Relaxed structures: Re2SiGe

Films of Re2SiGe were cut with (001) or (100) faces. Each has the bulk's composition, and bare surfaces. The in-plane lattice was held at the bulk's, and all atoms relaxed.

The (001) surface of Re2SiGe (P21), 9.7 Å film, relaxed in PBEsol (VASP):
16
Lattice="4.8241 0 0 0 4.8241 0 0 0 21.7337" pbc="T T F"
Ge 0.719 1.484 6.45
Re 3.182 0.552 6.935
Re 4.048 3.188 7.831
Si 1.505 3.995 7.936
Si 4.194 0.876 9.015
Re 1.749 1.739 8.999
Ge 3.186 3.244 10.318
Re 0.713 4.212 10.334
Re 3.125 0.752 11.4
Ge 0.774 1.719 11.416
Re 4.161 3.224 12.735
Si 1.782 4.088 12.718
Si 3.917 0.968 13.798
Re 1.636 1.775 13.903
Re 0.77 4.411 14.799
Ge 3.131 3.479 15.284
